Relaxed structures: CeMnSi

In CeMnSi, a fraction x of the Si atoms was replaced by Ge. Every composition used one cell of 12 atoms with 4 of these sites, and the atoms and the lattice relaxed.

CeMnSi (P4/nmm), relaxed in SOGGA11 (VASP):
{"group": "P4/nmm", "origin": 2, "cell": {"a": 4.188, "c": 6.467}, "sites": [["Ce", "2c", 0.25, 0.25, 0.7093], ["Mn", "2a", 0.25, 0.75, 0], ["Si", "2c", 0.25, 0.25, 0.1883]]}

CeMnSi (P4/nmm), relaxed in HSE06 (our DFT code):
{"group": "P4/nmm", "origin": 2, "cell": {"a": 4.157, "c": 6.301}, "sites": [["Ce", "2c", 0.25, 0.25, 0.7022], ["Mn", "2a", 0.25, 0.75, 0], ["Si", "2c", 0.25, 0.25, 0.1759]]}

CeMnSi (P4/nmm), relaxed in HSEsol (our DFT code):
{"group": "P4/nmm", "origin": 2, "cell": {"a": 4.115, "c": 6.251}, "sites": [["Ce", "2c", 0.25, 0.25, 0.7011], ["Mn", "2a", 0.25, 0.75, 0], ["Si", "2c", 0.25, 0.25, 0.1762]]}

Ce4Mn4Si3Ge (I4mm), relaxed in r2SCAN (our DFT code):
{"group": "I4mm", "cell": {"a": 5.899, "c": 12.874}, "sites": [["Ce", "2a", 0, 0, 0.3989], ["Ce", "2a", 0, 0, 0.8989], ["Ce", "4b", 0, 0.5, 0.1012], ["Ge", "2a", 0, 0, 0.155], ["Mn", "8c", 0.2479, 0.2479, 0.7512], ["Si", "2a", 0, 0, 0.6619], ["Si", "4b", 0, 0.5, 0.3391]]}

Ce4Mn4Si3Ge (I4mm), relaxed in HSE06 (our DFT code):
{"group": "I4mm", "cell": {"a": 5.912, "c": 12.627}, "sites": [["Ce", "2a", 0, 0, 0.3979], ["Ce", "2a", 0, 0, 0.8976], ["Ce", "4b", 0, 0.5, 0.1022], ["Ge", "2a", 0, 0, 0.155], ["Mn", "8c", 0.248, 0.248, 0.7514], ["Si", "2a", 0, 0, 0.6629], ["Si", "4b", 0, 0.5, 0.3383]]}

Ce4Mn4Si3Ge (I4mm), relaxed in HSEsol (our DFT code):
{"group": "I4mm", "cell": {"a": 5.85, "c": 12.524}, "sites": [["Ce", "2a", 0, 0, 0.3986], ["Ce", "2a", 0, 0, 0.8982], ["Ce", "4b", 0, 0.5, 0.1017], ["Ge", "2a", 0, 0, 0.1551], ["Mn", "8c", 0.2482, 0.2482, 0.7513], ["Si", "2a", 0, 0, 0.6627], ["Si", "4b", 0, 0.5, 0.3385]]}

Ce2Mn2SiGe (P4mm), relaxed in PBEsol (our DFT code):
{"group": "P4mm", "cell": {"a": 4.134, "c": 6.405}, "sites": [["Ce", "1a", 0, 0, 0.6991], ["Ce", "1b", 0.5, 0.5, 0.301], ["Ge", "1b", 0.5, 0.5, 0.807], ["Mn", "2c", 0, 0.5, 0.0047], ["Si", "1a", 0, 0, 0.1835]]}

Ce2Mn2SiGe (P4mm), relaxed in SOGGA11 (VASP):
{"group": "P4mm", "cell": {"a": 4.229, "c": 6.469}, "sites": [["Ce", "1a", 0, 0, 0.711], ["Ce", "1b", 0.5, 0.5, 0.2892], ["Ge", "1b", 0.5, 0.5, 0.7989], ["Mn", "2c", 0, 0.5, 0.0054], ["Si", "1a", 0, 0, 0.1901]]}

Ce2Mn2SiGe (P4mm), relaxed in r2SCAN (our DFT code):
{"group": "P4mm", "cell": {"a": 4.191, "c": 6.442}, "sites": [["Ce", "1a", 0, 0, 0.7045], ["Ce", "1b", 0.5, 0.5, 0.2961], ["Ge", "1b", 0.5, 0.5, 0.8104], ["Mn", "2c", 0, 0.5, 0.005], ["Si", "1a", 0, 0, 0.1791]]}

Ce2Mn2SiGe (P4mm), relaxed in HSE06 (our DFT code):
{"group": "P4mm", "cell": {"a": 4.204, "c": 6.318}, "sites": [["Ce", "1a", 0, 0, 0.7065], ["Ce", "1b", 0.5, 0.5, 0.2935], ["Ge", "1b", 0.5, 0.5, 0.8108], ["Mn", "2c", 0, 0.5, 0.0058], ["Si", "1a", 0, 0, 0.1776]]}

Ce2Mn2SiGe (P4mm), relaxed in HSEsol (our DFT code):
{"group": "P4mm", "cell": {"a": 4.158, "c": 6.268}, "sites": [["Ce", "1a", 0, 0, 0.7054], ["Ce", "1b", 0.5, 0.5, 0.2947], ["Ge", "1b", 0.5, 0.5, 0.8111], ["Mn", "2c", 0, 0.5, 0.0054], ["Si", "1a", 0, 0, 0.1779]]}

Ce4Mn4SiGe3 (I4mm), relaxed in HSE06 (our DFT code):
{"group": "I4mm", "cell": {"a": 5.978, "c": 12.654}, "sites": [["Ce", "2a", 0, 0, 0.1046], ["Ce", "2a", 0, 0, 0.6043], ["Ce", "4b", 0, 0.5, 0.3957], ["Ge", "2a", 0, 0, 0.846], ["Ge", "4b", 0, 0.5, 0.155], ["Mn", "8c", 0.2477, 0.2477, 0.2515], ["Si", "2a", 0, 0, 0.338]]}

Ce4Mn4SiGe3 (I4mm), relaxed in HSEsol (our DFT code):
{"group": "I4mm", "cell": {"a": 5.909, "c": 12.555}, "sites": [["Ce", "2a", 0, 0, 0.1039], ["Ce", "2a", 0, 0, 0.6036], ["Ce", "4b", 0, 0.5, 0.3963], ["Ge", "2a", 0, 0, 0.8458], ["Ge", "4b", 0, 0.5, 0.1551], ["Mn", "8c", 0.2479, 0.2479, 0.2514], ["Si", "2a", 0, 0, 0.3382]]}

CeMnGe (P4/nmm), relaxed in PBEsol (our DFT code):
{"group": "P4/nmm", "origin": 2, "cell": {"a": 4.17, "c": 6.418}, "sites": [["Ce", "2c", 0.25, 0.25, 0.2969], ["Ge", "2c", 0.25, 0.25, 0.8049], ["Mn", "2a", 0.25, 0.75, 0]]}

CeMnGe (P4/nmm), relaxed in SOGGA11 (VASP):
{"group": "P4/nmm", "origin": 2, "cell": {"a": 4.267, "c": 6.474}, "sites": [["Ce", "2c", 0.25, 0.25, 0.7125], ["Ge", "2c", 0.25, 0.25, 0.2025], ["Mn", "2a", 0.25, 0.75, 0]]}

CeMnGe (P4/nmm), relaxed in r2SCAN (our DFT code):
{"group": "P4/nmm", "origin": 2, "cell": {"a": 4.23, "c": 6.453}, "sites": [["Ce", "2c", 0.25, 0.25, 0.7081], ["Ge", "2c", 0.25, 0.25, 0.1918], ["Mn", "2a", 0.25, 0.75, 0]]}

CeMnGe (P4/nmm), relaxed in HSE06 (our DFT code):
{"group": "P4/nmm", "origin": 2, "cell": {"a": 4.25, "c": 6.331}, "sites": [["Ce", "2c", 0.25, 0.25, 0.7108], ["Ge", "2c", 0.25, 0.25, 0.1913], ["Mn", "2a", 0.25, 0.75, 0]]}

CeMnGe (P4/nmm), relaxed in HSEsol (our DFT code):
{"group": "P4/nmm", "origin": 2, "cell": {"a": 4.199, "c": 6.284}, "sites": [["Ce", "2c", 0.25, 0.25, 0.7096], ["Ge", "2c", 0.25, 0.25, 0.1909], ["Mn", "2a", 0.25, 0.75, 0]]}
